Crystal record: NiCu2Zn3 (P4/mmm)

NiCu2Zn3 was derived from NiAu2Zn3 (P4/mmm) by replacing Au by Cu.

Method
The geometry is from r2SCAN (500 eV cutoff) under symmetry constraints. Values from the hybrid HSE06 follow a separate relaxation.

Computing times, on virtual CPUs of a shared AMD EPYC server
Method | k-points | One run
r2SCAN | 12×12×4 | 40 s on 1 CPU
r2SCAN+SOC | 12×12×4 | 84 s on 1 CPU
HSE06 | 10×10×3 | 32 s on 4 CPUs
One run is the wall time to compute the 6-atom cell from scratch, at fixed geometry with those k-points, plus any analysis of its bands, orbitals and charges, which differs between methods.

In a related crystal, the Drude plasma energy (mean over directions) still moved with a finer grid through the Fermi surface. The properties listed below are for a state with no moment on Ni. The plasma energy is the unscreened one, from the bands' slopes on the Fermi surface, which was sampled on a fine grid of its own, and not on the k-mesh. It is not the plasmon's energy, which is shifted by transitions between bands. Among metals that have been measured, Drude fits to optical data mostly come within 10% of such values for simple and noble metals. They are up to about 40% lower for transition metals and their compounds, and lower still for strongly correlated ones. The mean over directions is a root mean square. The resistivity is only the part that phonons cause in a perfect, ordered crystal, by the Boltzmann equation with harmonic phonons and no thermal expansion. In tests, half of 74 compounds measured 1.1 to 2 times r2SCAN's value, or 1.2 to 2.1 times PBEsol's, in part from their defects. A quarter measured more, carbides often several times as much, and a few about a third less than was computed. The mean over directions is the inverse of the mean conductivity, and is near a polycrystal's value. HSE06 tends to make a metal's bands too wide and its moments too large, so a GGA is often nearer to measurement.

Structure
The crystal is tetragonal (P4/mmm). Its primitive cell in POSCAR format:
NiCu2Zn3
1.0
2.6857 0 0
0 2.6857 0
0 0 10.1194
Ni Zn Cu
1 3 2
Direct
0 0 0
0.5 0.5 0.5
0.5 0.5 0.1584
0.5 0.5 0.8416
0 0 0.3297
0 0 0.6703

Properties
Formation energy (eV/atom): r2SCAN gives −0.147, HSE06 gives −0.153
Volume per atom (Å³): r2SCAN gives 12.16, HSE06 gives 12.65
Resistivity from phonons at 300 K (mean over directions), in μΩ cm: r2SCAN gives 5.20
Drude plasma energy (mean over directions), in eV: r2SCAN gives 7.63

It has no band gap in r2SCAN. It has none in HSE06 either. The machine-learned potential SevenNet-0 has no result, as it relaxes the crystal to another structure.

Stability
At 0 K, r2SCAN finds no imaginary vibration in a supercell of 192 atoms.